Relaxed structures: ZnGeN2

Films of ZnGeN2 with (100) faces were cut to different thicknesses. Each has the bulk's composition, and bare surfaces. The in-plane lattice was held at the bulk's, and all atoms relaxed.

The (100) surface of ZnGeN2 (Pna21), 5.4 Å film, relaxed in PBEsol (VASP):
16
Lattice="6.4118 0 0 0 5.189 0 0 0 16.7814" pbc="T T F"
N 4.07 0.613 6.459
N 0.752 0.783 6.706
Zn 4.008 2.457 6.845
Ge 0.785 2.516 7.024
Zn 2.441 5.128 7.128
Ge 5.569 0.051 7.224
N 5.673 3.403 7.175
N 2.35 3.2 7.603
N 5.555 0.605 9.178
N 2.467 0.809 9.606
Ge 2.363 2.646 9.558
Zn 5.647 2.533 9.653
Ge 3.991 5.11 9.757
Zn 0.802 5.052 9.936
N 3.958 3.377 10.076
N 0.864 3.208 10.323

The (100) surface of ZnGeN2 (Pna21), 8.2 Å film, relaxed in PBEsol (VASP):
24
Lattice="6.4118 0 0 0 5.189 0 0 0 19.505" pbc="T T F"
N 4.052 0.578 6.455
N 0.713 0.751 6.725
Zn 3.98 2.433 6.792
Ge 0.747 2.491 6.954
Zn 2.439 0.014 7.332
Ge 5.516 0.058 7.33
N 5.64 3.372 7.33
N 2.302 3.207 7.572
N 5.537 0.572 9.211
N 2.48 0.76 9.397
Ge 2.404 2.617 9.404
Zn 5.604 2.59 9.377
Ge 4.008 0.023 10.101
N 3.932 3.354 10.108
Zn 0.808 5.185 10.128
N 0.875 3.166 10.294
N 4.109 0.612 11.933
N 0.772 0.777 12.175
Zn 3.973 2.609 12.173
Ge 0.896 2.653 12.175
Ge 5.665 5.085 12.551
Zn 2.432 5.028 12.713
N 5.699 3.345 12.78
N 2.36 3.172 13.05

The (100) surface of ZnGeN2 (Pna21), 10.9 Å film, relaxed in PBEsol (VASP):
32
Lattice="6.4118 0 0 0 5.189 0 0 0 22.2286" pbc="T T F"
N 4.066 0.567 6.446
N 0.727 0.744 6.733
Zn 3.998 2.424 6.774
Ge 0.762 2.484 6.952
Ge 5.524 0.058 7.341
N 5.654 3.367 7.34
Zn 2.458 0.017 7.356
N 2.32 3.202 7.568
N 5.545 0.565 9.213
N 2.505 0.745 9.397
Ge 2.43 2.596 9.384
Zn 5.615 2.586 9.352
Ge 4.033 0.028 10.149
N 3.943 3.346 10.122
Zn 0.811 0.017 10.17
N 0.905 3.176 10.281
N 4.111 0.581 11.947
N 0.737 0.752 12.107
Ge 0.827 2.623 12.08
Zn 4.016 2.612 12.059
Ge 5.636 0.002 12.845
N 5.711 3.34 12.832
Zn 2.409 5.181 12.876
N 2.339 3.16 13.015
N 5.526 0.608 14.661
N 2.448 0.772 14.889
Zn 5.664 2.612 14.872
Ge 2.318 2.652 14.888
Ge 3.968 5.079 15.277
N 3.933 3.339 15.496
Zn 0.792 5.019 15.454
N 0.86 3.161 15.782

The (100) surface of ZnGeN2 (Pna21), 13.6 Å film, relaxed in PBEsol (VASP):
40
Lattice="6.4118 0 0 0 5.189 0 0 0 24.9522" pbc="T T F"
N 4.051 0.563 6.445
N 0.713 0.741 6.732
Zn 3.982 2.42 6.773
Ge 0.747 2.48 6.95
Ge 5.51 0.055 7.341
N 5.64 3.363 7.339
Zn 2.444 0.015 7.359
N 2.305 3.199 7.569
N 5.531 0.561 9.211
Zn 5.596 2.582 9.344
N 2.49 0.741 9.4
Ge 2.414 2.591 9.383
N 3.926 3.345 10.124
Zn 0.793 0.017 10.183
Ge 4.021 0.029 10.156
N 0.888 3.173 10.279
N 4.102 0.577 11.949
Zn 4.005 2.606 12.041
N 0.712 0.74 12.11
Ge 0.801 2.604 12.064
N 5.699 3.335 12.842
Zn 2.407 0.012 12.911
Ge 5.611 0.009 12.888
N 2.31 3.172 13.004
N 5.524 0.579 14.673
N 2.485 0.75 14.828
Ge 2.391 2.624 14.797
Zn 5.619 2.612 14.769
N 3.922 3.336 15.552
Zn 0.815 5.176 15.608
Ge 3.998 5.186 15.569
N 0.881 3.156 15.741
N 4.107 0.605 17.384
N 0.772 0.769 17.613
Ge 0.902 2.65 17.611
Zn 3.967 2.61 17.593
Ge 5.664 5.075 18.002
N 5.698 3.335 18.22
Zn 2.43 5.015 18.179
N 2.361 3.158 18.507
